Relaxed structures: VPdS2

In VPdS2, every V atom was replaced by Ti, Nb or Ta. Each began in the structure of VPdS2, and the atoms and the lattice relaxed within its symmetry.

VPdS2 (P-6m2), relaxed in LDA+SOC (VASP):
{"group": "P-6m2", "cell": {"a": 3.031, "c": 7.457}, "sites": [["Pd", "1e", "2/3", "1/3", 0], ["S", "2i", "2/3", "1/3", 0.3026], ["V", "1b", 0, 0, 0.5]]}

VPdS2 (P-6m2), relaxed in AM05 (SIESTA):
{"group": "P-6m2", "cell": {"a": 3.061, "c": 7.518}, "sites": [["Pd", "1e", "2/3", "1/3", 0], ["S", "2i", "2/3", "1/3", 0.3029], ["V", "1b", 0, 0, 0.5]]}

TiPdS2 (P-6m2), relaxed in LDA+SOC (VASP):
{"group": "P-6m2", "cell": {"a": 3.209, "c": 7.464}, "sites": [["Pd", "1e", "2/3", "1/3", 0], ["S", "2i", "2/3", "1/3", 0.301], ["Ti", "1b", 0, 0, 0.5]]}

TiPdS2 (P-6m2), relaxed in AM05 (SIESTA):
{"group": "P-6m2", "cell": {"a": 3.261, "c": 7.512}, "sites": [["Pd", "1e", "2/3", "1/3", 0], ["S", "2i", "2/3", "1/3", 0.3022], ["Ti", "1b", 0, 0, 0.5]]}

NbPdS2 (P-6m2), relaxed in LDA+SOC (VASP):
{"group": "P-6m2", "cell": {"a": 3.178, "c": 7.695}, "sites": [["Nb", "1b", 0, 0, 0.5], ["Pd", "1e", "2/3", "1/3", 0], ["S", "2i", "2/3", "1/3", 0.2929]]}

NbPdS2 (P-6m2), relaxed in r2SCAN (our DFT code):
{"group": "P-6m2", "cell": {"a": 3.275, "c": 7.74}, "sites": [["Nb", "1b", 0, 0, 0.5], ["Pd", "1e", "2/3", "1/3", 0], ["S", "2i", "2/3", "1/3", 0.2961]]}

NbPdS2 (P-6m2), relaxed in OFR2 (VASP):
{"group": "P-6m2", "cell": {"a": 3.234, "c": 7.746}, "sites": [["Nb", "1b", 0, 0, 0.5], ["Pd", "1e", "2/3", "1/3", 0], ["S", "2i", "2/3", "1/3", 0.2948]]}

NbPdS2 (P-6m2), relaxed in HSE06 (our DFT code):
{"group": "P-6m2", "cell": {"a": 3.255, "c": 7.711}, "sites": [["Nb", "1b", 0, 0, 0.5], ["Pd", "1e", "2/3", "1/3", 0], ["S", "2i", "2/3", "1/3", 0.2963]]}

NbPdS2 (P-6m2), relaxed in AM05 (SIESTA):
{"group": "P-6m2", "cell": {"a": 3.208, "c": 7.752}, "sites": [["Nb", "1b", 0, 0, 0.5], ["Pd", "1e", "2/3", "1/3", 0], ["S", "2i", "2/3", "1/3", 0.294]]}

TaPdS2 (P-6m2), relaxed in LDA+SOC (VASP):
{"group": "P-6m2", "cell": {"a": 3.178, "c": 7.699}, "sites": [["Pd", "1e", "2/3", "1/3", 0], ["S", "2i", "2/3", "1/3", 0.293], ["Ta", "1b", 0, 0, 0.5]]}

TaPdS2 (P-6m2), relaxed in r2SCAN (our DFT code):
{"group": "P-6m2", "cell": {"a": 3.266, "c": 7.734}, "sites": [["Pd", "1e", "2/3", "1/3", 0], ["S", "2i", "2/3", "1/3", 0.2968], ["Ta", "1b", 0, 0, 0.5]]}

TaPdS2 (P-6m2), relaxed in OFR2 (VASP):
{"group": "P-6m2", "cell": {"a": 3.231, "c": 7.747}, "sites": [["Pd", "1e", "2/3", "1/3", 0], ["S", "2i", "2/3", "1/3", 0.2952], ["Ta", "1b", 0, 0, 0.5]]}

TaPdS2 (P-6m2), relaxed in HSE06 (our DFT code):
{"group": "P-6m2", "cell": {"a": 3.255, "c": 7.714}, "sites": [["Pd", "1e", "2/3", "1/3", 0], ["S", "2i", "2/3", "1/3", 0.2966], ["Ta", "1b", 0, 0, 0.5]]}

TaPdS2 (P-6m2), relaxed in AM05 (SIESTA):
{"group": "P-6m2", "cell": {"a": 3.202, "c": 7.747}, "sites": [["Pd", "1e", "2/3", "1/3", 0], ["S", "2i", "2/3", "1/3", 0.2944], ["Ta", "1b", 0, 0, 0.5]]}

TaPdS2 (P-6m2), held on the lattice of VPdS2, relaxed in PBEsol (our DFT code):
{"group": "P-6m2", "cell": {"a": 3.06, "c": 7.489}, "sites": [["Pd", "1e", "2/3", "1/3", 0], ["S", "2i", "2/3", "1/3", 0.2895], ["Ta", "1b", 0, 0, 0.5]]}

TaPdS2 (P-6m2), held on the lattice of VPdS2, relaxed in LDA+SOC (VASP):
{"group": "P-6m2", "cell": {"a": 3.031, "c": 7.457}, "sites": [["Pd", "1e", "2/3", "1/3", 0], ["S", "2i", "2/3", "1/3", 0.2886], ["Ta", "1b", 0, 0, 0.5]]}

TaPdS2 (P-6m2), held on the lattice of VPdS2, relaxed in r2SCAN (our DFT code):
{"group": "P-6m2", "cell": {"a": 3.129, "c": 7.507}, "sites": [["Pd", "1e", "2/3", "1/3", 0], ["S", "2i", "2/3", "1/3", 0.292], ["Ta", "1b", 0, 0, 0.5]]}

TaPdS2 (P-6m2), held on the lattice of VPdS2, relaxed in OFR2 (VASP):
{"group": "P-6m2", "cell": {"a": 3.095, "c": 7.509}, "sites": [["Pd", "1e", "2/3", "1/3", 0], ["S", "2i", "2/3", "1/3", 0.2907], ["Ta", "1b", 0, 0, 0.5]]}

TaPdS2 (P-6m2), held on the lattice of VPdS2, relaxed in HSE06 (our DFT code):
{"group": "P-6m2", "cell": {"a": 3.101, "c": 7.467}, "sites": [["Pd", "1e", "2/3", "1/3", 0], ["S", "2i", "2/3", "1/3", 0.2914], ["Ta", "1b", 0, 0, 0.5]]}

TaPdS2 (P-6m2), held on the lattice of VPdS2, relaxed in AM05 (SIESTA):
{"group": "P-6m2", "cell": {"a": 3.061, "c": 7.518}, "sites": [["Pd", "1e", "2/3", "1/3", 0], ["S", "2i", "2/3", "1/3", 0.2899], ["Ta", "1b", 0, 0, 0.5]]}
